Computed properties of MnAu3S4 (I-42m)

This crystal was derived from MnAg3S4 (I-42m) by replacing Ag by Au.

How was it computed?
We optimised the atoms and lattice with plane-wave PBEsol in our DFT code, keeping the symmetry. For comparison we relaxed it with the hybrid HSE06 (our DFT code) and the machine-learned potential MACE-MPA-0.

Computing times, on virtual CPUs of a shared AMD EPYC server
Method | k-points | One run
PBEsol (our DFT code) | 9×9×9 | 2 min on 1 CPU
TM (VASP) | 9×9×9 | not given
HSE06 (our DFT code) | 7×7×7 | 80 s on 16 CPUs
MACE-MPA-0 | n/a | under 1 s on 1 CPU
PBEsol+DMFT (w2dynamics) | 6×6×6 | not given
One run is the wall time to compute the 8-atom cell from scratch, at fixed geometry with those k-points, plus any analysis of its bands, orbitals and charges, which differs between methods. DMFT's k-points and times are for primitive cells, which can have fewer atoms, and one run covers its bands and all the iterations of its loop.

A machine-learned potential finds that this structure, once disturbed, distorts and gains at least 53 meV per atom. The formation energy's elemental references include antiferromagnetic fcc Mn and the S8 molecule. HSE06 tends to make a metal's bands too wide and its moments too large, so a GGA is often nearer to measurement. The density of states is a broadened average over interpolated bands, and can be 20% or more from the value at the Fermi level itself. Bulk MnAu3S4 was computed with parallel spins. At its relaxed geometry under PBEsol, the lower of two antiparallel starts ends about 30 meV per magnetic atom higher, and no other order was tried.

What does the calculation predict?
Property | PBEsol | HSE06 | MACE-MPA-0
Formation energy (eV/atom) | −0.056 | n/a | −0.069
Spin moment per atom (μB) | 0.25 | 0.39 | n/a
Volume per atom (Å³) | 20.22 | n/a | 21.47
Density of states within 0.4 eV of E_F (states/eV per atom) | 0.52 | 0.55 | n/a

It has no band gap in PBEsol, and the states at the Fermi level are mainly S p, Mn d and Au d. It has none in HSE06 either. TM in the program VASP disagrees on the formation energy, giving 0.072 eV/atom. r2SCAN in our DFT code has no result, as its electronic state failed the program's own checks. Dynamical mean-field theory (PBEsol+DMFT in w2dynamics; U = 6 eV and J = 0.76 eV on Mn d; a static U of 3 eV on S p) describes the paramagnet at 600 K. Such results depend on U and J, and some true Mott insulators stay metals. The paramagnet is a bad metal, in which d electrons of Mn scatter too strongly to form quasiparticles, so it has no mass enhancement. It has unscreened d moments of up to 2.4 μB.

What is known of its stability?
At 0 K, PBEsol finds it unstable, with imaginary vibration at the zone centre (down to 49i cm⁻¹).

Where are the atoms?
The crystal is tetragonal (I-42m). Its primitive cell in fractional coordinates:
a, b, c = 6.577, 6.577, 6.577 Å; α, β, γ = 130.28°, 130.28°, 72.97°
S 0.1593 0.6139 0
S 0.3861 0.3861 0.5454
S 0.6139 0.1593 0
S 0.8407 0.8407 0.4546
Mn 0.5 0.5 0
Au 0 0 0
Au 0.25 0.75 0.5
Au 0.75 0.25 0.5